Relaxed structures: W2Ir9Pt

One point defect at a time was put into W2Ir9Pt: Ir vacancy (site 3 of 4); Ir vacancy (site 4 of 4). The perfect cell has 48 atoms. Its lattice was held, and the atoms relaxed.

A neutral Ir vacancy (site 3 of 4) in W2Ir9Pt (P4/mmm), 48-atom cell, relaxed in r2SCAN:
{"group": "I4mm", "cell": {"a": 7.748, "c": 23.193}, "sites": [["Ir", "2a", 0, 0, 0.0821], ["Ir", "2a", 0, 0, 0.2506], ["Ir", "2a", 0, 0, 0.4192], ["Ir", "2a", 0, 0, 0.7488], ["Ir", "2a", 0, 0, 0.9173], ["Ir", "4b", 0, 0.5, 0.0825], ["Ir", "4b", 0, 0.5, 0.2494], ["Ir", "4b", 0, 0.5, 0.4185], ["Ir", "8d", 0, 0.245, 0.663], ["Ir", "8d", 0, 0.2487, 0.5007], ["Ir", "8d", 0, 0.2489, 0.1631], ["Ir", "8d", 0, 0.2495, 0.9999], ["Ir", "8d", 0, 0.2505, 0.337], ["Ir", "8d", 0, 0.2518, 0.8361], ["Pt", "8c", 0.2494, 0.2494, 0.2496], ["W", "8c", 0.2445, 0.2445, 0.5857], ["W", "8c", 0.2494, 0.2494, 0.9145]]}

A neutral Ir vacancy (site 3 of 4) in W2Ir9Pt (P4/mmm), 48-atom cell, relaxed in PBEsol:
{"group": "I4mm", "cell": {"a": 7.719, "c": 23.097}, "sites": [["Ir", "2a", 0, 0, 0.249], ["Ir", "2a", 0, 0, 0.4172], ["Ir", "2a", 0, 0, 0.5823], ["Ir", "2a", 0, 0, 0.7506], ["Ir", "2a", 0, 0, 0.9189], ["Ir", "4b", 0, 0.5, 0.0827], ["Ir", "4b", 0, 0.5, 0.2493], ["Ir", "4b", 0, 0.5, 0.4184], ["Ir", "8d", 0, 0.2453, 0.1634], ["Ir", "8d", 0, 0.2486, 0.0007], ["Ir", "8d", 0, 0.249, 0.6634], ["Ir", "8d", 0, 0.2496, 0.5], ["Ir", "8d", 0, 0.2506, 0.8366], ["Ir", "8d", 0, 0.2516, 0.3358], ["Pt", "8c", 0.2494, 0.2494, 0.7496], ["W", "8c", 0.2445, 0.2445, 0.0855], ["W", "8c", 0.2494, 0.2494, 0.4147]]}

A neutral Ir vacancy (site 4 of 4) in W2Ir9Pt (P4/mmm), 48-atom cell, relaxed in r2SCAN:
{"group": "Imm2", "cell": {"a": 7.748, "b": 7.748, "c": 23.193}, "sites": [["Ir", "2a", 0, 0, 0.0854], ["Ir", "2a", 0, 0, 0.2493], ["Ir", "2a", 0, 0, 0.4131], ["Ir", "2a", 0, 0, 0.5865], ["Ir", "2a", 0, 0, 0.751], ["Ir", "2b", 0, 0.5, 0.0861], ["Ir", "2b", 0, 0.5, 0.2498], ["Ir", "2b", 0, 0.5, 0.4124], ["Ir", "2b", 0, 0.5, 0.5859], ["Ir", "2b", 0, 0.5, 0.753], ["Ir", "2b", 0, 0.5, 0.9141], ["Ir", "4c", 0.2456, 0.5, 0.0007], ["Ir", "4c", 0.2468, 0.5, 0.4996], ["Ir", "4c", 0.2476, 0, 0.8331], ["Ir", "4c", 0.2487, 0, 0.3323], ["Ir", "4c", 0.2489, 0.5, 0.6673], ["Ir", "4c", 0.2499, 0.5, 0.168], ["Ir", "8e", 0.2497, 0.2504, 0.7501], ["Ir", "8e", 0.2498, 0.2493, 0.9145], ["Ir", "8e", 0.2498, 0.2503, 0.0861], ["Pt", "4d", 0, 0.2394, 0.9965], ["Pt", "4d", 0, 0.2476, 0.4999], ["W", "4d", 0, 0.2455, 0.8376], ["W", "4d", 0, 0.2491, 0.6639], ["W", "4d", 0, 0.2497, 0.3358], ["W", "4d", 0, 0.2501, 0.1636]]}

A neutral Ir vacancy (site 4 of 4) in W2Ir9Pt (P4/mmm), 48-atom cell, relaxed in PBEsol:
{"group": "Imm2", "cell": {"a": 7.719, "b": 7.719, "c": 23.097}, "sites": [["Ir", "2a", 0, 0, 0.0859], ["Ir", "2a", 0, 0, 0.2498], ["Ir", "2a", 0, 0, 0.4129], ["Ir", "2a", 0, 0, 0.5856], ["Ir", "2a", 0, 0, 0.7529], ["Ir", "2a", 0, 0, 0.9144], ["Ir", "2b", 0, 0.5, 0.0852], ["Ir", "2b", 0, 0.5, 0.2494], ["Ir", "2b", 0, 0.5, 0.4134], ["Ir", "2b", 0, 0.5, 0.5861], ["Ir", "2b", 0, 0.5, 0.751], ["Ir", "4c", 0.2458, 0, 0.0006], ["Ir", "4c", 0.2471, 0, 0.4995], ["Ir", "4c", 0.2482, 0.5, 0.8331], ["Ir", "4c", 0.249, 0, 0.6672], ["Ir", "4c", 0.249, 0.5, 0.3325], ["Ir", "4c", 0.25, 0.5, 0.6678], ["Ir", "8e", 0.2497, 0.2496, 0.7501], ["Ir", "8e", 0.2498, 0.2497, 0.0858], ["Ir", "8e", 0.2499, 0.2509, 0.9147], ["Pt", "4d", 0, 0.2522, 0.5], ["Pt", "4d", 0, 0.26, 0.9967], ["W", "4d", 0, 0.2499, 0.1639], ["W", "4d", 0, 0.2503, 0.3356], ["W", "4d", 0, 0.2507, 0.6642], ["W", "4d", 0, 0.2546, 0.8374]]}
